Computed properties of LiSrLaNb3O9 (P3m1)

LiSrLaNb3O9 was modelled from LiSrLaTi3O9 (P3m1) by replacing Ti by Nb.

PBE: plane-wave DFT (VASP), gave the structure
SevenNet-0: machine-learned potential, relaxed for itself

Computing times, on virtual CPUs of a shared server
Method | k-points | One run
PBE (VASP) | 7×7×5 | 4.6 min on 2 CPUs
SevenNet-0 | n/a | under 1 s on 1 CPU
One run is the wall time to compute the 15-atom cell from scratch, at fixed geometry with those k-points, plus any analysis of its bands, orbitals and charges, which differs between methods.

A machine-learned potential finds that this structure, once disturbed, distorts and gains at least 22 meV per atom. The density of states is a broadened average over interpolated bands, and can be 20% or more from the value at the Fermi level itself.

The crystal is trigonal (P3m1). Its primitive cell in extended XYZ format, in Å:
15
Lattice="5.6909 0 0 -2.8455 4.9285 0 0 0 7.0429" pbc="T T T"
Li 0 3.286 6.242
O -1.402 4.095 4.773
O 4.254 0.83 0.036
O 1.466 2.439 2.474
O 4.225 2.439 2.474
O 1.402 4.095 4.773
O 1.437 0.83 0.036
O 0 1.667 4.773
O 2.845 3.269 0.036
O 2.845 0.05 2.474
Nb 0 3.286 3.519
Nb 0 0 5.967
Nb 2.845 1.643 1.198
Sr 0 0 2.245
La 2.845 1.643 4.758

Formation energy (eV/atom): PBE gives −2.762, SevenNet-0 gives −2.679
Volume per atom (Å³): PBE gives 13.17, SevenNet-0 gives 13.46
Density of states within 0.4 eV of E_F (states/eV per atom): PBE gives 0.27

It has no band gap in PBE, and the states at the Fermi level are mainly Nb d.

At 0 K, SevenNet-0 finds it unstable, with imaginary vibration at the zone centre (down to 134i cm⁻¹).